Relaxed structures: Ti3Ta3Al2C4

Biaxial strain was applied to Ti3Ta3Al2C4 in the (0001) plane. Positive strain is tensile. The atoms and the rest of the lattice relaxed, so that the only stress is the imposed one.

Ti3Ta3Al2C4 (P-3m1), -1.2% biaxial strain in the (0001) plane, relaxed in PBE (VASP):
{"group": "P-3m1", "cell": {"a": 3.059, "c": 19.064}, "sites": [["Al", "2c", 0, 0, 0.2445], ["C", "2d", "1/3", "2/3", 0.5699], ["C", "2d", "1/3", "2/3", 0.9322], ["Ta", "1b", 0, 0, 0.5], ["Ta", "2d", "1/3", "2/3", 0.3637], ["Ti", "1a", 0, 0, 0], ["Ti", "2d", "1/3", "2/3", 0.1248]]}

Ti3Ta3Al2C4 (P-3m1), +1.2% biaxial strain in the (0001) plane, relaxed in PBE (VASP):
{"group": "P-3m1", "cell": {"a": 3.134, "c": 18.796}, "sites": [["Al", "2c", 0, 0, 0.2448], ["C", "2d", "1/3", "2/3", 0.5702], ["C", "2d", "1/3", "2/3", 0.9317], ["Ta", "1b", 0, 0, 0.5], ["Ta", "2d", "1/3", "2/3", 0.3645], ["Ti", "1a", 0, 0, 0], ["Ti", "2d", "1/3", "2/3", 0.1247]]}

Ti3Ta3Al2C4 (P-3m1), +2.4% biaxial strain in the (0001) plane, relaxed in PBE (VASP):
{"group": "P-3m1", "cell": {"a": 3.171, "c": 18.654}, "sites": [["Al", "2c", 0, 0, 0.2451], ["C", "2d", "1/3", "2/3", 0.5704], ["C", "2d", "1/3", "2/3", 0.9315], ["Ta", "1b", 0, 0, 0.5], ["Ta", "2d", "1/3", "2/3", 0.3651], ["Ti", "1a", 0, 0, 0], ["Ti", "2d", "1/3", "2/3", 0.1247]]}

Ti3Ta3Al2C4 (P-3m1), +2.4% biaxial strain in the (0001) plane, other dimensions held, relaxed in PBE (VASP):
{"group": "P-3m1", "cell": {"a": 3.171, "c": 18.929}, "sites": [["Al", "2c", 0, 0, 0.2456], ["C", "2d", "1/3", "2/3", 0.5699], ["C", "2d", "1/3", "2/3", 0.9318], ["Ta", "1b", 0, 0, 0.5], ["Ta", "2d", "1/3", "2/3", 0.3659], ["Ti", "1a", 0, 0, 0], ["Ti", "2d", "1/3", "2/3", 0.124]]}
